Relaxed structures: CdHgSTe

In CdHgSTe, one S atom in 7 was replaced by N, Cl or Se. All runs used one cell of 28 atoms, in which the atoms and the lattice relaxed.

N substituting for S in CdHgSTe (R3m), 1 in 7, relaxed in PBEsol (VASP):
{"group": "R3", "cell": {"a": 11.343, "c": 21.59}, "sites": [["Cd", "3a", 0, 0, 0.3352], ["Cd", "9b", 0.0477, 0.8119, 0.0123], ["Cd", "9b", 0.1428, 0.425, 0.346], ["Hg", "3a", 0, 0, 0.8658], ["Hg", "9b", 0.0522, 0.8133, 0.5335], ["Hg", "9b", 0.1739, 0.4657, 0.869], ["N", "3a", 0, 0, 0.2353], ["S", "9b", 0.0527, 0.8098, 0.8968], ["S", "9b", 0.1402, 0.4209, 0.2305], ["Te", "3a", 0, 0, 0.7343], ["Te", "9b", 0.0436, 0.8126, 0.4011], ["Te", "9b", 0.1429, 0.4272, 0.7372]]}

Cl substituting for S in CdHgSTe (R3m), 1 in 7, relaxed in PBEsol (VASP):
{"group": "R3", "cell": {"a": 11.778, "c": 21.309}, "sites": [["Cd", "3a", 0, 0, 0.0798], ["Cd", "9b", 0.0424, 0.2356, 0.7445], ["Cd", "9b", 0.1396, 0.7156, 0.078], ["Cl", "3a", 0, 0, 0.1978], ["Hg", "3a", 0, 0, 0.5619], ["Hg", "9b", 0.0457, 0.4363, 0.9004], ["Hg", "9b", 0.1369, 0.7048, 0.5641], ["S", "9b", 0.0394, 0.2293, 0.863], ["S", "9b", 0.1419, 0.709, 0.1966], ["Te", "3a", 0, 0, 0.6948], ["Te", "9b", 0.0472, 0.2348, 0.3619], ["Te", "9b", 0.1459, 0.718, 0.6968]]}

Se substituting for S in CdHgSTe (R3m), 1 in 7, relaxed in PBEsol (VASP):
{"group": "R3", "cell": {"a": 11.604, "c": 21.558}, "sites": [["Cd", "3a", 0, 0, 0.3529], ["Cd", "9b", 0.0479, 0.8102, 0.0152], ["Cd", "9b", 0.1432, 0.4292, 0.3478], ["Hg", "3a", 0, 0, 0.8643], ["Hg", "9b", 0.0459, 0.8075, 0.5313], ["Hg", "9b", 0.1365, 0.4208, 0.864], ["S", "9b", 0.0465, 0.8103, 0.8986], ["S", "9b", 0.1434, 0.431, 0.2313], ["Se", "3a", 0, 0, 0.2317], ["Te", "3a", 0, 0, 0.7337], ["Te", "9b", 0.0483, 0.8078, 0.401], ["Te", "9b", 0.1422, 0.4276, 0.7333]]}
